Relaxed structures: Sn6Si3Ge

A uniaxial stress strained Sn6Si3Ge along [11-20]. Positive strain is tensile. Indices refer to the conventional cell of the ordered crystal (R3m). The atoms and the rest of the lattice relaxed, so that the only stress is the imposed one.

Sn6Si3Ge (R3m), relaxed in vdW-DF2 (VASP):
{"group": "R3m", "cell": {"a": 4.522, "c": 55.411}, "sites": [["Ge", "3a", 0, 0, 0.6519], ["Si", "3a", 0, 0, 0.5022], ["Si", "3a", 0, 0, 0.697], ["Si", "3a", 0, 0, 0.8997], ["Sn", "3a", 0, 0, 0.0456], ["Sn", "3a", 0, 0, 0.0989], ["Sn", "3a", 0, 0, 0.2483], ["Sn", "3a", 0, 0, 0.3019], ["Sn", "3a", 0, 0, 0.4536], ["Sn", "3a", 0, 0, 0.8508]]}

Sn6Si3Ge (R3m), relaxed in r2SCAN+rVV10+SOC (our DFT code):
{"group": "R3m", "cell": {"a": 4.328, "c": 53.067}, "sites": [["Ge", "3a", 0, 0, 0.6518], ["Si", "3a", 0, 0, 0.5019], ["Si", "3a", 0, 0, 0.697], ["Si", "3a", 0, 0, 0.8999], ["Sn", "3a", 0, 0, 0.0457], ["Sn", "3a", 0, 0, 0.0987], ["Sn", "3a", 0, 0, 0.2488], ["Sn", "3a", 0, 0, 0.3021], ["Sn", "3a", 0, 0, 0.4532], ["Sn", "3a", 0, 0, 0.8508]]}

Sn6Si3Ge (R3m), relaxed in r2SCANh (our DFT code):
{"group": "R3m", "cell": {"a": 4.329, "c": 53.168}, "sites": [["Ge", "3a", 0, 0, 0.348], ["Si", "3a", 0, 0, 0.1003], ["Si", "3a", 0, 0, 0.3028], ["Si", "3a", 0, 0, 0.4983], ["Sn", "3a", 0, 0, 0.1494], ["Sn", "3a", 0, 0, 0.547], ["Sn", "3a", 0, 0, 0.698], ["Sn", "3a", 0, 0, 0.7513], ["Sn", "3a", 0, 0, 0.9009], ["Sn", "3a", 0, 0, 0.9539]]}

Sn6Si3Ge (R3m), relaxed in LDA (CP2K):
{"group": "R3m", "cell": {"a": 4.269, "c": 52.232}, "sites": [["Ge", "3a", 0, 0, 0.6517], ["Si", "3a", 0, 0, 0.5017], ["Si", "3a", 0, 0, 0.6973], ["Si", "3a", 0, 0, 0.8999], ["Sn", "3a", 0, 0, 0.046], ["Sn", "3a", 0, 0, 0.099], ["Sn", "3a", 0, 0, 0.2489], ["Sn", "3a", 0, 0, 0.302], ["Sn", "3a", 0, 0, 0.4528], ["Sn", "3a", 0, 0, 0.8507]]}

Sn6Si3Ge (R3m), -1% uniaxial strain along [11-20], relaxed in r2SCAN (our DFT code):
{"group": "Cm", "cell": {"a": 7.559, "b": 4.304, "c": 17.968, "beta": 98.29}, "sites": [["Ge", "2a", 0.3488, 0, 0.0443], ["Si", "2a", 0.0995, 0, 0.3006], ["Si", "2a", 0.3026, 0, 0.9091], ["Si", "2a", 0.4972, 0, 0.4945], ["Sn", "2a", 0.0484, 0.5, 0.6403], ["Sn", "2a", 0.1493, 0, 0.4476], ["Sn", "2a", 0.1975, 0.5, 0.0937], ["Sn", "2a", 0.2514, 0.5, 0.2536], ["Sn", "2a", 0.4005, 0.5, 0.7037], ["Sn", "2a", 0.4548, 0.5, 0.8627]]}

Sn6Si3Ge (R3m), -1% uniaxial strain along [11-20], relaxed in PBEsol (our DFT code):
{"group": "Cm", "cell": {"a": 7.528, "b": 4.292, "c": 17.913, "beta": 98.22}, "sites": [["Ge", "2a", 0.1512, 0.5, 0.9554], ["Si", "2a", 0.003, 0.5, 0.5061], ["Si", "2a", 0.1971, 0.5, 0.0909], ["Si", "2a", 0.4004, 0.5, 0.6996], ["Sn", "2a", 0.0448, 0, 0.1369], ["Sn", "2a", 0.0991, 0, 0.2958], ["Sn", "2a", 0.2483, 0, 0.7462], ["Sn", "2a", 0.3025, 0, 0.906], ["Sn", "2a", 0.3509, 0.5, 0.5527], ["Sn", "2a", 0.4527, 0, 0.3604]]}

Sn6Si3Ge (R3m), -1% uniaxial strain along [11-20], relaxed in r2SCANh (our DFT code):
{"group": "Cm", "cell": {"a": 7.513, "b": 4.286, "c": 17.935, "beta": 98.22}, "sites": [["Ge", "2a", 0.3485, 0, 0.0438], ["Si", "2a", 0.0999, 0, 0.3012], ["Si", "2a", 0.3025, 0, 0.9086], ["Si", "2a", 0.4979, 0, 0.4951], ["Sn", "2a", 0.0472, 0.5, 0.6407], ["Sn", "2a", 0.1496, 0, 0.448], ["Sn", "2a", 0.1979, 0.5, 0.0943], ["Sn", "2a", 0.2516, 0.5, 0.2539], ["Sn", "2a", 0.4006, 0.5, 0.703], ["Sn", "2a", 0.4542, 0.5, 0.8615]]}

Sn6Si3Ge (R3m), -1% uniaxial strain along [11-20], relaxed in HSE06 (our DFT code):
{"group": "Cm", "cell": {"a": 7.526, "b": 4.293, "c": 17.964, "beta": 98.21}, "sites": [["Ge", "2a", 0.3485, 0, 0.0438], ["Si", "2a", 0.1, 0, 0.3012], ["Si", "2a", 0.3024, 0, 0.9084], ["Si", "2a", 0.4979, 0, 0.495], ["Sn", "2a", 0.0472, 0.5, 0.6407], ["Sn", "2a", 0.1497, 0, 0.448], ["Sn", "2a", 0.1979, 0.5, 0.0945], ["Sn", "2a", 0.2517, 0.5, 0.2541], ["Sn", "2a", 0.4006, 0.5, 0.7029], ["Sn", "2a", 0.4541, 0.5, 0.8614]]}

Sn6Si3Ge (R3m), -1% uniaxial strain along [11-20], relaxed in LDA (CP2K):
{"group": "Cm", "cell": {"a": 7.422, "b": 4.226, "c": 17.614, "beta": 98.29}, "sites": [["Ge", "2a", 0.3489, 0, 0.0447], ["Si", "2a", 0.0995, 0, 0.3005], ["Si", "2a", 0.3025, 0, 0.9084], ["Si", "2a", 0.4973, 0, 0.495], ["Sn", "2a", 0.0487, 0.5, 0.6414], ["Sn", "2a", 0.1493, 0, 0.4477], ["Sn", "2a", 0.1975, 0.5, 0.094], ["Sn", "2a", 0.2513, 0.5, 0.2532], ["Sn", "2a", 0.4002, 0.5, 0.7032], ["Sn", "2a", 0.4547, 0.5, 0.8619]]}

Sn6Si3Ge (R3m), -0.5% uniaxial strain along [11-20], relaxed in r2SCAN (our DFT code):
{"group": "Cm", "cell": {"a": 7.547, "b": 4.325, "c": 17.955, "beta": 98.16}, "sites": [["Ge", "2a", 0.1515, 0.5, 0.9557], ["Si", "2a", 0.0025, 0.5, 0.5055], ["Si", "2a", 0.1972, 0.5, 0.091], ["Si", "2a", 0.4002, 0.5, 0.6994], ["Sn", "2a", 0.0453, 0, 0.1373], ["Sn", "2a", 0.0994, 0, 0.2964], ["Sn", "2a", 0.2487, 0, 0.7464], ["Sn", "2a", 0.3024, 0, 0.9064], ["Sn", "2a", 0.3508, 0.5, 0.5524], ["Sn", "2a", 0.452, 0, 0.3596]]}

Sn6Si3Ge (R3m), -0.5% uniaxial strain along [11-20], relaxed in PBEsol (our DFT code):
{"group": "Cm", "cell": {"a": 7.521, "b": 4.314, "c": 17.879, "beta": 98.17}, "sites": [["Ge", "2a", 0.3485, 0, 0.0447], ["Si", "2a", 0.0999, 0, 0.3002], ["Si", "2a", 0.3029, 0, 0.909], ["Si", "2a", 0.4974, 0, 0.4936], ["Sn", "2a", 0.0469, 0.5, 0.6396], ["Sn", "2a", 0.1492, 0, 0.4474], ["Sn", "2a", 0.1977, 0.5, 0.094], ["Sn", "2a", 0.2516, 0.5, 0.2541], ["Sn", "2a", 0.4011, 0.5, 0.704], ["Sn", "2a", 0.4548, 0.5, 0.8632]]}

Sn6Si3Ge (R3m), -0.5% uniaxial strain along [11-20], relaxed in r2SCANh (our DFT code):
{"group": "Cm", "cell": {"a": 7.504, "b": 4.307, "c": 17.916, "beta": 98.12}, "sites": [["Ge", "2a", 0.1518, 0.5, 0.9561], ["Si", "2a", 0.0018, 0.5, 0.505], ["Si", "2a", 0.1973, 0.5, 0.0914], ["Si", "2a", 0.3999, 0.5, 0.699], ["Sn", "2a", 0.0459, 0, 0.1383], ["Sn", "2a", 0.0991, 0, 0.297], ["Sn", "2a", 0.2485, 0, 0.7461], ["Sn", "2a", 0.3021, 0, 0.9058], ["Sn", "2a", 0.3505, 0.5, 0.5521], ["Sn", "2a", 0.4532, 0, 0.3592]]}

Sn6Si3Ge (R3m), -0.5% uniaxial strain along [11-20], relaxed in HSE06 (our DFT code):
{"group": "Cm", "cell": {"a": 7.518, "b": 4.315, "c": 17.945, "beta": 98.12}, "sites": [["Ge", "2a", 0.3482, 0, 0.0439], ["Si", "2a", 0.1002, 0, 0.3011], ["Si", "2a", 0.3027, 0, 0.9084], ["Si", "2a", 0.4982, 0, 0.4949], ["Sn", "2a", 0.0468, 0.5, 0.6407], ["Sn", "2a", 0.1495, 0, 0.448], ["Sn", "2a", 0.198, 0.5, 0.0943], ["Sn", "2a", 0.2515, 0.5, 0.254], ["Sn", "2a", 0.4008, 0.5, 0.7029], ["Sn", "2a", 0.4541, 0.5, 0.8616]]}

Sn6Si3Ge (R3m), -0.5% uniaxial strain along [11-20], relaxed in LDA (CP2K):
{"group": "Cm", "cell": {"a": 7.41, "b": 4.248, "c": 17.6, "beta": 98.17}, "sites": [["Ge", "2a", 0.3485, 0, 0.0447], ["Si", "2a", 0.0998, 0, 0.3004], ["Si", "2a", 0.3027, 0, 0.9083], ["Si", "2a", 0.4977, 0, 0.495], ["Sn", "2a", 0.0482, 0.5, 0.6415], ["Sn", "2a", 0.1493, 0, 0.4478], ["Sn", "2a", 0.1976, 0.5, 0.0939], ["Sn", "2a", 0.2513, 0.5, 0.2533], ["Sn", "2a", 0.4003, 0.5, 0.7032], ["Sn", "2a", 0.4545, 0.5, 0.8619]]}

Sn6Si3Ge (R3m), +0.5% uniaxial strain along [11-20], relaxed in r2SCAN (our DFT code):
{"group": "Cm", "cell": {"a": 7.511, "b": 4.369, "c": 17.923, "beta": 97.91}, "sites": [["Ge", "2a", 0.1522, 0.5, 0.9556], ["Si", "2a", 0.0013, 0.5, 0.5055], ["Si", "2a", 0.1968, 0.5, 0.0911], ["Si", "2a", 0.3995, 0.5, 0.6995], ["Sn", "2a", 0.0461, 0, 0.1372], ["Sn", "2a", 0.0982, 0, 0.2966], ["Sn", "2a", 0.2489, 0, 0.7463], ["Sn", "2a", 0.3019, 0, 0.9066], ["Sn", "2a", 0.3508, 0.5, 0.5523], ["Sn", "2a", 0.4543, 0, 0.3594]]}

Sn6Si3Ge (R3m), +0.5% uniaxial strain along [11-20], relaxed in PBEsol (our DFT code):
{"group": "Cm", "cell": {"a": 7.498, "b": 4.357, "c": 17.838, "beta": 97.94}, "sites": [["Ge", "2a", 0.348, 0, 0.0449], ["Si", "2a", 0.1003, 0, 0.3001], ["Si", "2a", 0.3031, 0, 0.9088], ["Si", "2a", 0.4983, 0, 0.4935], ["Sn", "2a", 0.0463, 0.5, 0.6399], ["Sn", "2a", 0.1492, 0, 0.4476], ["Sn", "2a", 0.1982, 0.5, 0.0938], ["Sn", "2a", 0.2512, 0.5, 0.2543], ["Sn", "2a", 0.4015, 0.5, 0.7038], ["Sn", "2a", 0.4541, 0.5, 0.8633]]}

Sn6Si3Ge (R3m), +0.5% uniaxial strain along [11-20], relaxed in r2SCANh (our DFT code):
{"group": "Cm", "cell": {"a": 7.491, "b": 4.351, "c": 17.879, "beta": 97.94}, "sites": [["Ge", "2a", 0.3478, 0, 0.0439], ["Si", "2a", 0.1005, 0, 0.301], ["Si", "2a", 0.3029, 0, 0.9084], ["Si", "2a", 0.4984, 0, 0.4949], ["Sn", "2a", 0.0472, 0.5, 0.6411], ["Sn", "2a", 0.1492, 0, 0.4482], ["Sn", "2a", 0.1982, 0.5, 0.0941], ["Sn", "2a", 0.2512, 0.5, 0.2541], ["Sn", "2a", 0.401, 0.5, 0.7026], ["Sn", "2a", 0.4537, 0.5, 0.8616]]}

Sn6Si3Ge (R3m), +0.5% uniaxial strain along [11-20], relaxed in HSE06 (our DFT code):
{"group": "Cm", "cell": {"a": 7.505, "b": 4.359, "c": 17.907, "beta": 97.94}, "sites": [["Ge", "2a", 0.1522, 0.5, 0.956], ["Si", "2a", 0.0017, 0.5, 0.5051], ["Si", "2a", 0.1971, 0.5, 0.0918], ["Si", "2a", 0.3995, 0.5, 0.699], ["Sn", "2a", 0.0463, 0, 0.1384], ["Sn", "2a", 0.0991, 0, 0.2975], ["Sn", "2a", 0.2487, 0, 0.7457], ["Sn", "2a", 0.3018, 0, 0.9058], ["Sn", "2a", 0.3508, 0.5, 0.5517], ["Sn", "2a", 0.4528, 0, 0.3589]]}

Sn6Si3Ge (R3m), +0.5% uniaxial strain along [11-20], relaxed in LDA (CP2K):
{"group": "Cm", "cell": {"a": 7.377, "b": 4.29, "c": 17.568, "beta": 97.93}, "sites": [["Ge", "2a", 0.3479, 0, 0.0448], ["Si", "2a", 0.1005, 0, 0.3003], ["Si", "2a", 0.3029, 0, 0.9082], ["Si", "2a", 0.4989, 0, 0.4949], ["Sn", "2a", 0.0462, 0.5, 0.6416], ["Sn", "2a", 0.1493, 0, 0.4479], ["Sn", "2a", 0.1982, 0.5, 0.0938], ["Sn", "2a", 0.251, 0.5, 0.2534], ["Sn", "2a", 0.4017, 0.5, 0.703], ["Sn", "2a", 0.4536, 0.5, 0.862]]}

Sn6Si3Ge (R3m), +1% uniaxial strain along [11-20], relaxed in r2SCAN (our DFT code):
{"group": "Cm", "cell": {"a": 7.501, "b": 4.391, "c": 17.904, "beta": 97.8}, "sites": [["Ge", "2a", 0.1525, 0.5, 0.9555], ["Si", "2a", 0.001, 0.5, 0.5056], ["Si", "2a", 0.1967, 0.5, 0.0912], ["Si", "2a", 0.3992, 0.5, 0.6996], ["Sn", "2a", 0.0463, 0, 0.1372], ["Sn", "2a", 0.098, 0, 0.2967], ["Sn", "2a", 0.249, 0, 0.7462], ["Sn", "2a", 0.3018, 0, 0.9066], ["Sn", "2a", 0.3509, 0.5, 0.5522], ["Sn", "2a", 0.4546, 0, 0.3593]]}

Sn6Si3Ge (R3m), +1% uniaxial strain along [11-20], relaxed in PBEsol (our DFT code):
{"group": "Cm", "cell": {"a": 7.487, "b": 4.379, "c": 17.818, "beta": 97.83}, "sites": [["Ge", "2a", 0.1523, 0.5, 0.9551], ["Si", "2a", 0.0014, 0.5, 0.5066], ["Si", "2a", 0.1968, 0.5, 0.0913], ["Si", "2a", 0.3995, 0.5, 0.6999], ["Sn", "2a", 0.0462, 0, 0.1366], ["Sn", "2a", 0.0983, 0, 0.2964], ["Sn", "2a", 0.249, 0, 0.7456], ["Sn", "2a", 0.3016, 0, 0.9062], ["Sn", "2a", 0.3509, 0.5, 0.5523], ["Sn", "2a", 0.454, 0, 0.36]]}

Sn6Si3Ge (R3m), +1% uniaxial strain along [11-20], relaxed in vdW-DF2 (VASP):
{"group": "Cm", "cell": {"a": 7.8, "b": 4.567, "c": 18.641, "beta": 97.85}, "sites": [["Ge", "2a", 0.1526, 0.5, 0.9558], ["Si", "2a", 0.0014, 0.5, 0.5066], ["Si", "2a", 0.1966, 0.5, 0.0908], ["Si", "2a", 0.3993, 0.5, 0.6991], ["Sn", "2a", 0.0462, 0, 0.1366], ["Sn", "2a", 0.0978, 0, 0.2968], ["Sn", "2a", 0.2489, 0, 0.7449], ["Sn", "2a", 0.3014, 0, 0.9058], ["Sn", "2a", 0.3512, 0.5, 0.5525], ["Sn", "2a", 0.4546, 0, 0.3611]]}

Sn6Si3Ge (R3m), +1% uniaxial strain along [11-20], relaxed in r2SCAN+rVV10+SOC (our DFT code):
{"group": "Cm", "cell": {"a": 7.473, "b": 4.371, "c": 17.827, "beta": 97.82}, "sites": [["Ge", "2a", 0.1524, 0.5, 0.9554], ["Si", "2a", 0.0011, 0.5, 0.5057], ["Si", "2a", 0.1968, 0.5, 0.0912], ["Si", "2a", 0.3993, 0.5, 0.6997], ["Sn", "2a", 0.0464, 0, 0.1371], ["Sn", "2a", 0.0982, 0, 0.2965], ["Sn", "2a", 0.2491, 0, 0.7463], ["Sn", "2a", 0.3018, 0, 0.9066], ["Sn", "2a", 0.3509, 0.5, 0.5523], ["Sn", "2a", 0.454, 0, 0.3594]]}

Sn6Si3Ge (R3m), +1% uniaxial strain along [11-20], relaxed in r2SCANh (our DFT code):
{"group": "Cm", "cell": {"a": 7.48, "b": 4.372, "c": 17.863, "beta": 97.84}, "sites": [["Ge", "2a", 0.1524, 0.5, 0.956], ["Si", "2a", 0.0013, 0.5, 0.5051], ["Si", "2a", 0.1969, 0.5, 0.0917], ["Si", "2a", 0.3993, 0.5, 0.699], ["Sn", "2a", 0.0466, 0, 0.1384], ["Sn", "2a", 0.0989, 0, 0.2976], ["Sn", "2a", 0.249, 0, 0.7458], ["Sn", "2a", 0.3016, 0, 0.906], ["Sn", "2a", 0.3509, 0.5, 0.5516], ["Sn", "2a", 0.4531, 0, 0.3588]]}

Sn6Si3Ge (R3m), +1% uniaxial strain along [11-20], relaxed in HSE06 (our DFT code):
{"group": "Cm", "cell": {"a": 7.495, "b": 4.38, "c": 17.892, "beta": 97.84}, "sites": [["Ge", "2a", 0.1525, 0.5, 0.956], ["Si", "2a", 0.0014, 0.5, 0.5051], ["Si", "2a", 0.197, 0.5, 0.0919], ["Si", "2a", 0.3992, 0.5, 0.6989], ["Sn", "2a", 0.0465, 0, 0.1385], ["Sn", "2a", 0.099, 0, 0.2978], ["Sn", "2a", 0.2488, 0, 0.7456], ["Sn", "2a", 0.3017, 0, 0.9058], ["Sn", "2a", 0.3509, 0.5, 0.5516], ["Sn", "2a", 0.4531, 0, 0.3588]]}

Sn6Si3Ge (R3m), +1% uniaxial strain along [11-20], relaxed in LDA (CP2K):
{"group": "Cm", "cell": {"a": 7.365, "b": 4.312, "c": 17.55, "beta": 97.82}, "sites": [["Ge", "2a", 0.1524, 0.5, 0.9551], ["Si", "2a", 0.0008, 0.5, 0.5052], ["Si", "2a", 0.1969, 0.5, 0.0919], ["Si", "2a", 0.3992, 0.5, 0.6997], ["Sn", "2a", 0.0467, 0, 0.138], ["Sn", "2a", 0.0981, 0, 0.2971], ["Sn", "2a", 0.2491, 0, 0.7466], ["Sn", "2a", 0.3017, 0, 0.9062], ["Sn", "2a", 0.3509, 0.5, 0.552], ["Sn", "2a", 0.4542, 0, 0.3583]]}

Sn6Si3Ge (R3m), +1% uniaxial strain along [11-20], other dimensions held, relaxed in r2SCAN (our DFT code):
{"group": "Cm", "cell": {"a": 7.529, "b": 4.391, "c": 17.939, "beta": 98.04}, "sites": [["Ge", "2a", 0.1522, 0.5, 0.9555], ["Si", "2a", 0.001, 0.5, 0.5056], ["Si", "2a", 0.1971, 0.5, 0.0912], ["Si", "2a", 0.3994, 0.5, 0.6996], ["Sn", "2a", 0.0466, 0, 0.1371], ["Sn", "2a", 0.0978, 0, 0.2967], ["Sn", "2a", 0.2491, 0, 0.7462], ["Sn", "2a", 0.3016, 0, 0.9067], ["Sn", "2a", 0.3509, 0.5, 0.5522], ["Sn", "2a", 0.4542, 0, 0.3593]]}

Sn6Si3Ge (R3m), +1% uniaxial strain along [11-20], other dimensions held, relaxed in PBEsol (our DFT code):
{"group": "Cm", "cell": {"a": 7.509, "b": 4.379, "c": 17.859, "beta": 98.06}, "sites": [["Ge", "2a", 0.1521, 0.5, 0.9551], ["Si", "2a", 0.0013, 0.5, 0.5065], ["Si", "2a", 0.1972, 0.5, 0.0913], ["Si", "2a", 0.3996, 0.5, 0.6999], ["Sn", "2a", 0.0465, 0, 0.1367], ["Sn", "2a", 0.0981, 0, 0.2964], ["Sn", "2a", 0.2491, 0, 0.7456], ["Sn", "2a", 0.3015, 0, 0.9063], ["Sn", "2a", 0.3508, 0.5, 0.5523], ["Sn", "2a", 0.4538, 0, 0.36]]}

Sn6Si3Ge (R3m), +1% uniaxial strain along [11-20], other dimensions held, relaxed in r2SCANh (our DFT code):
{"group": "Cm", "cell": {"a": 7.498, "b": 4.372, "c": 17.894, "beta": 98.03}, "sites": [["Ge", "2a", 0.1523, 0.5, 0.9561], ["Si", "2a", 0.0013, 0.5, 0.505], ["Si", "2a", 0.1972, 0.5, 0.0917], ["Si", "2a", 0.3994, 0.5, 0.699], ["Sn", "2a", 0.0467, 0, 0.1384], ["Sn", "2a", 0.0988, 0, 0.2976], ["Sn", "2a", 0.2491, 0, 0.7458], ["Sn", "2a", 0.3015, 0, 0.906], ["Sn", "2a", 0.3508, 0.5, 0.5516], ["Sn", "2a", 0.4529, 0, 0.3587]]}

Sn6Si3Ge (R3m), +1% uniaxial strain along [11-20], other dimensions held, relaxed in HSE06 (our DFT code):
{"group": "Cm", "cell": {"a": 7.512, "b": 4.38, "c": 17.924, "beta": 98.03}, "sites": [["Ge", "2a", 0.1523, 0.5, 0.956], ["Si", "2a", 0.0013, 0.5, 0.505], ["Si", "2a", 0.1971, 0.5, 0.0919], ["Si", "2a", 0.3993, 0.5, 0.6989], ["Sn", "2a", 0.0467, 0, 0.1385], ["Sn", "2a", 0.0989, 0, 0.2978], ["Sn", "2a", 0.249, 0, 0.7456], ["Sn", "2a", 0.3016, 0, 0.9059], ["Sn", "2a", 0.3508, 0.5, 0.5516], ["Sn", "2a", 0.4529, 0, 0.3588]]}

Sn6Si3Ge (R3m), +1% uniaxial strain along [11-20], other dimensions held, relaxed in LDA (CP2K):
{"group": "Cm", "cell": {"a": 7.394, "b": 4.312, "c": 17.582, "beta": 98.06}, "sites": [["Ge", "2a", 0.1521, 0.5, 0.9551], ["Si", "2a", 0.0009, 0.5, 0.5051], ["Si", "2a", 0.1973, 0.5, 0.0919], ["Si", "2a", 0.3995, 0.5, 0.6997], ["Sn", "2a", 0.047, 0, 0.138], ["Sn", "2a", 0.0979, 0, 0.2972], ["Sn", "2a", 0.2493, 0, 0.7465], ["Sn", "2a", 0.3015, 0, 0.9063], ["Sn", "2a", 0.3508, 0.5, 0.552], ["Sn", "2a", 0.4539, 0, 0.3582]]}
